Orthorhombic Zn8SeTe7 from first principles

Zn8SeTe7 was modelled from Cd8SeTe7 (Fmm2; itself made from CdTe by substitution) by replacing Cd by Zn.

How was it computed?
VASP relaxed the cell in r2SCAN, with PBE PAW potentials (Zn, Se, Te), a 450 eV cutoff, Gaussian smearing of 0.02 eV. That geometry also served for the hybrid HSE06 (VASP). A copy was also relaxed with PBEsol (Quantum ESPRESSO) and the machine-learned potential MACE-MPA-0.

Computing times, on virtual CPUs of a shared Intel Xeon server
Method | k-points | One run
r2SCAN (VASP) | 4×4×4 | not given
PBEsol (Quantum ESPRESSO) | 4×4×4 | 2.6 min on 16 CPUs
HSE06 (VASP) | 2×2×2 | not given
MACE-MPA-0 | n/a | under 1 s on 1 CPU
One run is the wall time to compute the 16-atom cell from scratch, at fixed geometry with those k-points, plus any analysis of its bands, orbitals and charges, which differs between methods.

Spin-orbit coupling is left out of the properties listed below, though the crystal holds Te.

Where are the atoms?
Orthorhombic, Fmm2 (No. 42), with a = 8.567 Å, b = 17.132 Å, c = 12.107 Å
Se 4a (0, 0, 0.8750)
Zn 8d (0.261, 0, 0.2565), 8c (0, 0.3828, 0.4961), 8b (1/4, 1/4, 0.2480), 8c (0, 0.1264, 0.4994)
Te 16e (0.250, 0.1231, 0.1250), 8c (0, 0.2535, 0.3751), 4a (0, 0, 0.3749)

What does the calculation predict?
Band gap (eV): r2SCAN gives 1.71, HSE06 gives 2.16, PBEsol gives 1.16
Formation energy (eV/atom): r2SCAN gives −0.595, PBEsol gives −0.419, MACE-MPA-0 gives −0.519
Volume per atom (Å³): r2SCAN gives 27.76, PBEsol gives 27.16, MACE-MPA-0 gives 29.02
Bulk modulus (GPa): MACE-MPA-0 gives 46
Harmonic-mean electron mass (m_e): r2SCAN gives 0.115
Harmonic-mean hole mass (m_e): r2SCAN gives 0.23

In r2SCAN the gap is direct; the valence edge is mainly Te p; the conduction edge is mainly Zn s and Te s.

What is known of its stability?
At 0 K, MACE-MPA-0 finds no imaginary vibration in a supercell of 32 atoms.